Magnetic moments of VMn2Al4 (Cmmm)

The starting structure is that of RuAl6 (Cmcm), with Ru replaced by V, and the Al on one of its sites replaced by Mn.

VASP relaxed the atoms and the lattice in PBE, with PBE PAW potentials (Al, V_pv, Mn_pv), a 520 eV cutoff, Gaussian smearing of 0.1 eV and 6×6×3 k-points along the computed cell's own vectors. The spins are collinear and spin–orbit coupling is left out, so no moment has an orbital part. An atom's moment is the part within a sphere round it, so the atoms' moments needn't add up to the cell's. In a test, such moments on V to Ni lay typically 0.2 to 0.4 μB from measured ordered moments. In a test, a search of spin orders like the one below ended with antiparallel spins for three in four known antiferromagnets, and with parallel ones for seven in eight ferromagnets.

Computing times, on virtual CPUs of a shared server
Method | k-points | Work | Runs | Total CPU time
PBE (VASP) | 6×6×3 | 1 cell of 14 atoms, relaxed | 6 | 4.2 h
A total includes any relaxation, mostly from another method's geometry, and further runs for band edges, spin states, other properties or references, whose cells and meshes can differ.

The atoms moved far, or the cell changed much in shape, as it relaxed. So its bonds may not be those of the starting structure. The PBE formation energy is against the pure elements, each relaxed by the same method, and has no fitted corrections. In a test on known compounds, such values lay typically 0.05 eV per atom from measured enthalpies, and over 0.18 in one case of ten. It doesn't show whether the crystal is stable against other compounds.

The crystal is orthorhombic (Cmmm). Its 14-atom cell in fractional coordinates:
a, b, c = 4.796, 4.796, 9.623 Å; α, β, γ = 90°, 90°, 65.61°
Al 0.3234 0.3234 0
Al 0.6766 0.6766 0.5
Al 0.6766 0.6766 0
Al 0.3234 0.3234 0.5
Al 0 0 0.1262
Al 0 0 0.6262
Al 0 0 0.3738
Al 0 0 0.8738
V 0.5 0.5 0.25
V 0.5 0.5 0.75
Mn 0 0.5 0.25
Mn 0 0.5 0.75
Mn 0.5 0 0.25
Mn 0.5 0 0.75

Spin moments in μB, in the same order of atoms:
PBE: −0.02 −0.02 −0.02 −0.02 −0.02 −0.02 −0.02 −0.02 −0.98 −0.98 1.83 1.83 1.83 1.83

Net spin moment of the 14-atom cell: PBE gives 5.02 μB
Formation energy: PBE gives −0.114 eV/atom
Volume: PBE gives 14.40 Å³ per atom

In PBE the state given has antiparallel spins that don't cancel, and no gap or one of under 0.1 eV. Its spins started with sizes of 2.5 μB on V and 4 μB on Mn. The crystal was first relaxed from a start with parallel spins, and two other patterns of signs were then tried at that geometry. The first state is the one given. The nearest other had antiparallel spins that cancel, and lay 13 meV per atom of Mn or V above it. An order that wasn't tried may lie lower. The relaxation kept the symmetry of the atoms and their starting spins. Any distortions of under 0.02 Å were then averaged out. The crystal started in the space group Cmcm and ended in Cmmm.